Trigonal BaSr8As6 from first principles

The starting structure is a calculated one from the Alexandria database (agm006037362).

Structure relaxed by PBEsol in our DFT code. Relaxed separately: the machine-learned potential PET-OMAD-S.

Computing times, on virtual CPUs of a shared AMD EPYC server
Method | k-points | One run
PBEsol (our DFT code) | 4×4×4 | 54 s on 1 CPU
r2SCAN (VASP) | 4×4×4 | not given
SCAN+rVV10 (VASP) | 4×4×4 | not given
HSE06 (VASP) | 2×2×2 | not given
PET-OMAD-S | n/a | under 1 s on 1 CPU
One run is the wall time to compute the 15-atom cell from scratch, at fixed geometry with those k-points, plus any analysis of its bands, orbitals and charges, which differs between methods.

Property | PBEsol | PET-OMAD-S
Formation energy (eV/atom) | −1.105 | −1.106
Bulk modulus (GPa) | 34 | 33
Shear modulus (GPa) | 17 | 16

The hybrid HISS in our DFT code has no result, as it relaxes the crystal to another structure.

At 0 K, PBEsol finds no imaginary vibration at the zone centre.

Trigonal, R-3 (No. 148, hexagonal axes), with a = 9.081 Å, c = 20.223 Å
As 18f (0.3385, 0.0010, 0.0724)
Sr 6c (0, 0, 0.3328), 18f (0.3354, 0.0008, 0.2284)
Ba 3a (0, 0, 0)